Relaxed structures: CaPtGe

In CaPtGe, one Ge atom in 9 was replaced by Si, As or Sn. All runs used one cell of 27 atoms, in which the atoms and the lattice relaxed.

CaPtGe (P31m), relaxed in r2SCAN:
{"group": "P31m", "cell": {"a": 7.066, "c": 4.049}, "sites": [["Ca", "3c", 0, 0.5881, 0.0001], ["Ge", "3c", 0, 0.2494, 0.4998], ["Pt", "1a", 0, 0, 0.9994], ["Pt", "2b", "1/3", "2/3", 0.5004]]}

CaPtGe (P31m), relaxed in PBEsol:
{"group": "P31m", "cell": {"a": 6.999, "c": 4.041}, "sites": [["Ca", "3c", 0, 0.587, 0.0001], ["Ge", "3c", 0, 0.2496, 0.4998], ["Pt", "1a", 0, 0, 0.9995], ["Pt", "2b", "1/3", "2/3", 0.5004]]}

CaPtGe (P31m), relaxed in HSE06:
{"group": "P31m", "cell": {"a": 7.068, "c": 4.059}, "sites": [["Ca", "3c", 0, 0.4131, 0.9999], ["Ge", "3c", 0, 0.7529, 0.5002], ["Pt", "1a", 0, 0, 0.0005], ["Pt", "2b", "1/3", "2/3", 0.4996]]}

CaPtGe (P31m), relaxed in HSE12s:
{"group": "P31m", "cell": {"a": 7.064, "c": 4.058}, "sites": [["Ca", "3c", 0, 0.4132, 0.9999], ["Ge", "3c", 0, 0.7535, 0.5002], ["Pt", "1a", 0, 0, 0.0005], ["Pt", "2b", "1/3", "2/3", 0.4996]]}

Si substituting for Ge in CaPtGe (P31m), 1 in 9, relaxed in r2SCAN:
27
Lattice="7.0495 0 4.0479 -3.525 6.105 4.0482 -3.525 -6.105 4.0482" pbc="T T T"
Ge 0.869 -1.513 2.015
Ge -1.771 0 2.041
Ge 0.869 1.513 2.015
Pt -0.003 0 4.048
Pt 6.993 0 4.015
Ca -1.44 -2.534 4.066
Ca 2.908 0 4.065
Ca -1.44 2.534 4.066
Pt 0.104 -4.196 6.058
Pt -3.524 -2.037 6.066
Pt 3.52 -2.035 6.087
Ge 0.873 -1.52 6.077
Ge -1.764 0 6.069
Ge 0.873 1.52 6.077
Pt -3.524 2.037 6.066
Pt 3.52 2.035 6.087
Pt 0.104 4.196 6.058
Ca 2.066 -3.582 8.108
Ca -1.441 -2.55 8.066
Ca -4.166 0 8.066
Pt -0.063 0 8.135
Ca 2.873 0 8.109
Ca -1.441 2.55 8.066
Ca 2.066 3.582 8.108
Ge 0.849 -1.535 10.125
Si -1.715 0 10.11
Ge 0.849 1.535 10.125

Si substituting for Ge in CaPtGe (P31m), 1 in 9, relaxed in PBEsol:
27
Lattice="6.9743 0 4.0421 -3.4873 6.0502 4.0424 -3.4873 -6.0502 4.0424" pbc="T T T"
Ge 0.868 -1.501 2.012
Ge -1.751 0 2.039
Ge 0.868 1.501 2.012
Pt 0.002 0 4.043
Pt 6.919 0 4.011
Ca -1.429 -2.514 4.058
Ca 2.89 0 4.059
Ca -1.429 2.514 4.058
Pt 0.094 -4.142 6.05
Pt 0.094 4.142 6.05
Pt -3.491 -2.019 6.057
Pt 3.482 -2.016 6.079
Ge 0.862 -1.514 6.069
Ge -1.745 0 6.058
Ge 0.862 1.514 6.069
Pt -3.491 2.019 6.057
Pt 3.482 2.016 6.079
Ca 2.042 -3.546 8.097
Ca -1.43 -2.531 8.056
Ca -4.108 0 8.057
Pt -0.063 0 8.121
Ca 2.848 0 8.095
Ca -1.43 2.531 8.056
Ca 2.042 3.546 8.097
Ge 0.843 -1.521 10.11
Si -1.701 0 10.097
Ge 0.843 1.521 10.11

Si substituting for Ge in CaPtGe (P31m), 1 in 9, relaxed in HSE06:
27
Lattice="7.0511 0 4.0566 -3.5257 6.1078 4.0569 -3.5257 -6.1078 4.0569" pbc="T T T"
Ge 0.862 -1.503 2.019
Ge -1.757 0 2.046
Ge 0.862 1.503 2.019
Pt 6.998 0 4.025
Ca -1.445 -2.542 4.074
Pt -0.001 0 4.055
Ca 2.92 0 4.073
Ca -1.445 2.542 4.074
Pt 0.1 -4.195 6.072
Pt -3.527 -2.038 6.079
Pt 3.522 -2.038 6.1
Ge 0.865 -1.504 6.091
Ge -1.749 0 6.081
Ge 0.865 1.504 6.091
Pt -3.527 2.038 6.079
Pt 3.522 2.038 6.1
Pt 0.1 4.195 6.072
Ca 2.063 -3.58 8.124
Ca -1.446 -2.555 8.085
Ca -4.157 0 8.085
Ca 2.883 0 8.125
Ca -1.446 2.555 8.085
Ca 2.063 3.58 8.124
Pt -0.059 0 8.152
Ge 0.842 -1.522 10.147
Si -1.706 0 10.132
Ge 0.842 1.522 10.147

As substituting for Ge in CaPtGe (P31m), 1 in 9, relaxed in r2SCAN:
27
Lattice="7.1232 0 4.0165 -3.5633 6.1224 4.0195 -3.5633 -6.1224 4.0195" pbc="T T T"
Ge -1.766 0 2.004
Ca -1.473 -2.512 4.01
Pt 0.008 0 4.022
Ca 2.908 0 4.029
Ca -1.473 2.512 4.01
Ge -2.669 -4.58 6.032
Pt -0.057 -4.041 6.04
Pt -3.561 -2.025 6.026
Pt 3.556 -2.04 6.017
Ge 0.878 -1.552 6.033
Ge -1.766 0 6.026
Ge 0.878 1.552 6.033
Pt -3.561 2.025 6.026
Pt 3.556 2.04 6.017
Pt -0.057 4.041 6.04
Ge -2.669 4.58 6.032
Ca 2.099 -3.627 8.02
Pt -7.09 0 8.034
Ca -4.195 0 8.048
Pt 0.05 0 8.035
Ca 2.942 0 8.019
Ca 2.099 3.627 8.02
Ca -1.475 -2.48 8.064
Ca -1.475 2.48 8.064
Ge 0.941 -1.538 10.034
Ge 0.941 1.538 10.034
As -1.869 0 10.057

As substituting for Ge in CaPtGe (P31m), 1 in 9, relaxed in PBEsol:
27
Lattice="7.0488 0 4.007 -3.5258 6.0694 4.0095 -3.5258 -6.0694 4.0095" pbc="T T T"
Ge -1.754 0 2
Ca -1.458 -2.498 4.003
Pt 0.006 0 4.011
Ca 2.889 0 4.014
Ca -1.458 2.498 4.003
Ge -2.643 -4.542 6.015
Pt -0.042 -4.017 6.022
Pt -3.521 -2.012 6.012
Pt 3.519 -2.022 6.005
Ge 0.873 -1.531 6.019
Ge -1.753 0 6.013
Ge 0.873 1.531 6.019
Pt -3.521 2.012 6.012
Pt 3.519 2.022 6.005
Pt -0.042 4.017 6.022
Ge -2.643 4.542 6.015
Ca 2.073 -3.584 8.005
Ca -1.462 -2.477 8.038
Pt -7.026 0 8.013
Ca -4.145 0 8.027
Pt 0.031 0 8.019
Ca 2.913 0 8.006
Ca -1.462 2.477 8.038
Ca 2.073 3.584 8.005
Ge 0.92 -1.526 10.012
As -1.82 0 10.028
Ge 0.92 1.526 10.012

As substituting for Ge in CaPtGe (P31m), 1 in 9, relaxed in HSE06:
27
Lattice="7.1238 0 4.0212 -3.5632 6.1253 4.0234 -3.5632 -6.1253 4.0234" pbc="T T T"
Ge 0.886 -1.527 2.012
Ge -1.75 0 2.007
Ge 0.886 1.527 2.012
Ca -1.476 -2.521 4.015
Pt 0.009 0 4.026
Ca 2.92 0 4.03
Ca -1.476 2.521 4.015
Pt -0.046 -4.05 6.044
Pt -3.56 -2.024 6.033
Pt 3.557 -2.039 6.026
Ge 0.866 -1.538 6.042
Ge -1.748 0 6.032
Ge 0.866 1.538 6.042
Pt -3.56 2.024 6.033
Pt 3.557 2.039 6.026
Pt -0.046 4.05 6.044
Ca 2.095 -3.619 8.029
Pt -7.102 0 8.035
Ca 2.943 0 8.029
Ca 2.095 3.619 8.029
Ca -1.479 -2.497 8.071
Ca -4.187 0 8.058
Pt 0.03 0 8.05
Ca -1.479 2.497 8.071
Ge 0.934 -1.525 10.045
Ge 0.934 1.525 10.045
As -1.832 0 10.065

Sn substituting for Ge in CaPtGe (P31m), 1 in 9, relaxed in r2SCAN:
27
Lattice="7.1175 0 4.0722 -3.5572 6.1365 4.0695 -3.5572 -6.1365 4.0695" pbc="T T T"
Pt 0.035 0 0.052
Ge 0.888 -1.532 2.045
Ge 0.888 1.532 2.045
Ca -1.469 -2.517 4.052
Pt -0.017 0 4.075
Ca 2.879 0 4.093
Ca -1.469 2.517 4.052
Pt -0.055 -4.034 6.104
Pt -3.533 -2.042 6.108
Pt 3.559 -2.041 6.097
Ge 0.896 -1.54 6.099
Ge -1.769 0 6.107
Ge 5.336 0 6.101
Ge 0.896 1.54 6.099
Pt -3.533 2.042 6.108
Pt 3.559 2.041 6.097
Pt -0.055 4.034 6.104
Ca -1.463 -2.536 8.135
Ca -4.213 0 8.115
Pt 0.063 0 8.096
Ca 2.958 0 8.14
Ca -1.463 2.536 8.135
Ca 2.101 -3.579 8.162
Ca 2.101 3.579 8.162
Ge 0.907 -1.541 10.178
Sn -1.772 0 10.183
Ge 0.907 1.541 10.178

Sn substituting for Ge in CaPtGe (P31m), 1 in 9, relaxed in PBEsol:
27
Lattice="7.0529 0 4.0635 -3.5252 6.0762 4.0613 -3.5252 -6.0762 4.0613" pbc="T T T"
Pt 0.039 0 0.048
Ge 0.875 -1.52 2.042
Ge 0.875 1.52 2.042
Ca -1.462 -2.498 4.044
Ca -1.462 2.498 4.044
Pt -0.017 0 4.066
Ca 2.859 0 4.082
Pt -0.064 -3.989 6.094
Pt -3.503 -2.023 6.096
Pt 3.53 -2.023 6.082
Ge 0.888 -1.521 6.086
Ge -1.753 0 6.099
Ge 5.29 0 6.083
Ge 0.888 1.521 6.086
Pt -3.503 2.023 6.096
Pt 3.53 2.023 6.082
Pt -0.064 3.989 6.094
Ca 2.077 -3.539 8.139
Ca -1.456 -2.512 8.125
Ca -4.166 0 8.104
Pt 0.067 0 8.084
Ca 2.943 0 8.12
Ca -1.456 2.512 8.125
Ca 2.077 3.539 8.139
Ge 0.907 -1.525 10.156
Sn -1.763 0 10.162
Ge 0.907 1.525 10.156

Sn substituting for Ge in CaPtGe (P31m), 1 in 9, relaxed in HSE06:
27
Lattice="7.1228 0 4.081 -3.5601 6.1363 4.0787 -3.5601 -6.1363 4.0787" pbc="T T T"
Pt 0.036 0 0.047
Ge 0.879 -1.517 2.05
Ge -1.76 0 2.031
Ge 0.879 1.517 2.05
Ca -1.475 -2.524 4.06
Pt -0.016 0 4.085
Ca 2.889 0 4.104
Ca -1.475 2.524 4.06
Pt -0.059 -4.034 6.12
Pt -3.534 -2.041 6.121
Pt 3.564 -2.041 6.11
Ge 0.886 -1.526 6.113
Ge -1.755 0 6.122
Ge 0.886 1.526 6.113
Pt -3.534 2.041 6.121
Pt 3.564 2.041 6.11
Pt -0.059 4.034 6.12
Ca -4.208 0 8.135
Pt 0.062 0 8.118
Ca 2.098 -3.572 8.177
Ca -1.47 -2.541 8.157
Ca 2.969 0 8.155
Ca -1.47 2.541 8.157
Ca 2.098 3.572 8.177
Ge 0.904 -1.526 10.2
Sn -1.769 0 10.206
Ge 0.904 1.526 10.2

Sn substituting for Ge in CaPtGe (P31m), 1 in 9, relaxed in HSE12s:
27
Lattice="7.1189 0 4.0801 -3.5583 6.1332 4.0782 -3.5583 -6.1332 4.0782" pbc="T T T"
Pt 0.036 0 0.047
Ge 0.876 -1.513 2.05
Ge -1.754 0 2.032
Ge 0.876 1.513 2.05
Ca -1.474 -2.523 4.06
Pt -0.015 0 4.085
Ca 2.888 0 4.104
Ca -1.474 2.523 4.06
Pt -0.057 -4.034 6.119
Pt -3.533 -2.04 6.12
Pt 3.563 -2.04 6.109
Ge 0.882 -1.522 6.112
Ge -1.75 0 6.121
Ge 0.882 1.522 6.112
Pt -3.533 2.04 6.12
Pt 3.563 2.04 6.109
Pt -0.057 4.034 6.119
Ca -4.206 0 8.133
Pt 0.061 0 8.116
Ca 2.096 -3.57 8.176
Ca -1.47 -2.541 8.155
Ca 2.966 0 8.153
Ca -1.47 2.541 8.155
Ca 2.096 3.57 8.176
Ge 0.9 -1.52 10.198
Sn -1.765 0 10.204
Ge 0.9 1.52 10.198
